Tetragonal Pb2Lu2O5 from first principles

Pb2Lu2O5 was modelled from Ba2Lu2O5 (P4/mmm) by replacing Ba by Pb.

HSE06: hybrid DFT (our DFT code), gave the structure
r2SCAN: meta-GGA DFT (our DFT code), relaxed for itself
HISS+SOC: hybrid DFT (our DFT code), relaxed for itself
MACE-MPA-0: machine-learned potential, relaxed for itself

Computing times, on virtual CPUs of a shared AMD EPYC server
Method | k-points | One run
HSE06 (our DFT code) | 7×7×3 | 35 s on 4 CPUs
r2SCAN (our DFT code) | 7×7×3 | 28 s on 1 CPU
mBJ (VASP) | 7×7×3 | not given
HISS+SOC (our DFT code) | 4×4×2 | 5 min on 2 CPUs
MACE-MPA-0 | n/a | under 1 s on 1 CPU
One run is the wall time to compute the 9-atom cell from scratch, at fixed geometry with those k-points, plus any analysis of its bands, orbitals and charges, which differs between methods. Semilocal runs correct the energies, forces and stresses of HISS+SOC (our DFT code) for a coarse k-mesh, and a single run's time leaves them out.

A machine-learned potential finds that this structure, once disturbed, distorts and gains at least 103 meV per atom. HISS is a doubly range-separated hybrid on PBE, with exact exchange only at middle range.

The crystal is tetragonal (P4/mmm). Its primitive cell in extended XYZ format, in Å:
9
Lattice="4.2561 0 0 0 4.2561 0 0 0 8.1273" pbc="T T T"
O 2.128 2.128 0
O 0 2.128 2.414
O 0 2.128 5.713
O 2.128 0 2.414
O 2.128 0 5.713
Pb 0 0 0
Pb 0 0 4.064
Lu 2.128 2.128 2.056
Lu 2.128 2.128 6.072

Lu has 5 O at 2.06 to 2.16 Å.

Property | HSE06 | r2SCAN | HISS+SOC | MACE-MPA-0
Band gap (eV) | 1.35 | 0.82 | 1.32 | n/a
Formation energy (eV/atom) | −2.167 | −2.382 | n/a | −2.415
Volume per atom (Å³) | 16.36 | 16.24 | 16.15 | 16.38
Harmonic-mean electron mass (m_e) | 0.286 | 0.284 | 0.334 | n/a
Harmonic-mean hole mass (m_e) | 0.68 | 0.68 | 0.67 | n/a
Highest TO phonon at Γ (cm⁻¹) | n/a | n/a | 750 | 704

In HSE06 the gap is direct. mBJ in the program VASP disagrees on the harmonic-mean hole mass, giving 0.94 m_e. SOGGA in the program VASP disagrees on the harmonic-mean hole mass, giving 0.42 m_e.

At 0 K, HSE06 finds it unstable against strain.